Relaxed structures: SnSi4C3Ge2

In SnSi4C3Ge2, every Sn atom was replaced by Hf or Pb. Each began in the structure of SnSi4C3Ge2, and the atoms and the lattice relaxed within its symmetry.

SnSi4C3Ge2 (R3m), unstable to distortion according to a learned potential, relaxed in r2SCAN+rVV10 (VASP):
{"group": "R3m", "cell": {"a": 3.141, "c": 52.082}, "sites": [["C", "3a", 0, 0, 0.0055], ["C", "3a", 0, 0, 0.3869], ["C", "3a", 0, 0, 0.6246], ["Ge", "3a", 0, 0, 0.1858], ["Ge", "3a", 0, 0, 0.7775], ["Si", "3a", 0, 0, 0.1395], ["Si", "3a", 0, 0, 0.3498], ["Si", "3a", 0, 0, 0.7312], ["Si", "3a", 0, 0, 0.9684], ["Sn", "3a", 0, 0, 0.5809]]}

SnSi4C3Ge2 (R3m), unstable to distortion according to a learned potential, relaxed in rev-vdW-DF2 (VASP):
{"group": "R3m", "cell": {"a": 3.124, "c": 52.821}, "sites": [["C", "3a", 0, 0, 0.3759], ["C", "3a", 0, 0, 0.6142], ["C", "3a", 0, 0, 0.9954], ["Ge", "3a", 0, 0, 0.2233], ["Ge", "3a", 0, 0, 0.8113], ["Si", "3a", 0, 0, 0.032], ["Si", "3a", 0, 0, 0.27], ["Si", "3a", 0, 0, 0.651], ["Si", "3a", 0, 0, 0.8579], ["Sn", "3a", 0, 0, 0.4191]]}

HfSi4C3Ge2 (R3m), unstable to distortion according to a learned potential, relaxed in r2SCAN+rVV10 (VASP):
{"group": "R3m", "cell": {"a": 3.059, "c": 51.629}, "sites": [["C", "3a", 0, 0, 0.0016], ["C", "3a", 0, 0, 0.3837], ["C", "3a", 0, 0, 0.6199], ["Ge", "3a", 0, 0, 0.1997], ["Ge", "3a", 0, 0, 0.7766], ["Hf", "3a", 0, 0, 0.578], ["Si", "3a", 0, 0, 0.1506], ["Si", "3a", 0, 0, 0.3467], ["Si", "3a", 0, 0, 0.7288], ["Si", "3a", 0, 0, 0.9644]]}

HfSi4C3Ge2 (R3m), unstable to distortion according to a learned potential, relaxed in rev-vdW-DF2 (VASP):
{"group": "R3m", "cell": {"a": 3.073, "c": 52.205}, "sites": [["C", "3a", 0, 0, 0.3799], ["C", "3a", 0, 0, 0.6168], ["C", "3a", 0, 0, 0.9985], ["Ge", "3a", 0, 0, 0.2238], ["Ge", "3a", 0, 0, 0.7998], ["Hf", "3a", 0, 0, 0.4215], ["Si", "3a", 0, 0, 0.0354], ["Si", "3a", 0, 0, 0.2716], ["Si", "3a", 0, 0, 0.6535], ["Si", "3a", 0, 0, 0.8492]]}

PbSi4C3Ge2 (R3m), unstable to distortion according to a learned potential, relaxed in r2SCAN+rVV10 (VASP):
{"group": "R3m", "cell": {"a": 3.157, "c": 52.615}, "sites": [["C", "3a", 0, 0, 0.374], ["C", "3a", 0, 0, 0.6129], ["C", "3a", 0, 0, 0.9938], ["Ge", "3a", 0, 0, 0.223], ["Ge", "3a", 0, 0, 0.8159], ["Pb", "3a", 0, 0, 0.4195], ["Si", "3a", 0, 0, 0.0308], ["Si", "3a", 0, 0, 0.269], ["Si", "3a", 0, 0, 0.6498], ["Si", "3a", 0, 0, 0.8614]]}
